Relaxed structures: Pb4MgS5

In Pb4MgS5, a fraction x of the S atoms was replaced by Se. Every composition used one cell of 10 atoms with 5 of these sites, and the atoms and the lattice relaxed.

Pb4MgS5 (I4), relaxed in r2SCAN (VASP):
{"group": "I4", "cell": {"a": 9.215, "c": 5.926}, "sites": [["Mg", "2a", 0, 0, 0.4658], ["Pb", "8c", 0.1035, 0.2972, 0.0009], ["S", "2a", 0, 0, 0.0297], ["S", "8c", 0.0973, 0.2677, 0.5084]]}

Pb4MgSeS4 (I4/m), relaxed in PBEsol (VASP):
{"group": "I4/m", "cell": {"a": 9.205, "c": 5.836}, "sites": [["Mg", "2b", 0, 0, 0.5], ["Pb", "8h", 0.1048, 0.3039, 0], ["S", "8h", 0.0987, 0.2702, 0.5], ["Se", "2a", 0, 0, 0]]}

Pb4MgSe3S2 (P1), relaxed in PBEsol (VASP):
10
Lattice="-4.6652 4.6452 3.0257 4.6465 -4.6454 2.997 4.6594 4.6396 -3.0261" pbc="T T T"
Se 5.542 2.071 -0.075
S 2.107 3.78 -0.067
Pb 2.716 0.949 -0.037
Pb 0.908 6.508 -0.033
Mg 4.553 4.61 0.252
S 4.645 4.617 2.799
Pb 3.794 -1.897 2.981
Se 2.533 0.853 2.952
Se -0.879 2.586 2.97
Pb 1.934 3.758 3.029

Pb4MgSe4S (I4), relaxed in PBEsol (VASP):
{"group": "I4", "cell": {"a": 9.359, "c": 6.07}, "sites": [["Mg", "2a", 0, 0, 0.4514], ["Pb", "8c", 0.0956, 0.2932, 0.0037], ["S", "2a", 0, 0, 0.0337], ["Se", "8c", 0.0927, 0.2767, 0.5082]]}

Pb4MgSe5 (I4), relaxed in PBEsol (VASP):
{"group": "I4", "cell": {"a": 9.449, "c": 6.047}, "sites": [["Mg", "2a", 0, 0, 0.4764], ["Pb", "8c", 0.0987, 0.2987, 0.0036], ["Se", "2a", 0, 0, 0.0172], ["Se", "8c", 0.0951, 0.2762, 0.5062]]}
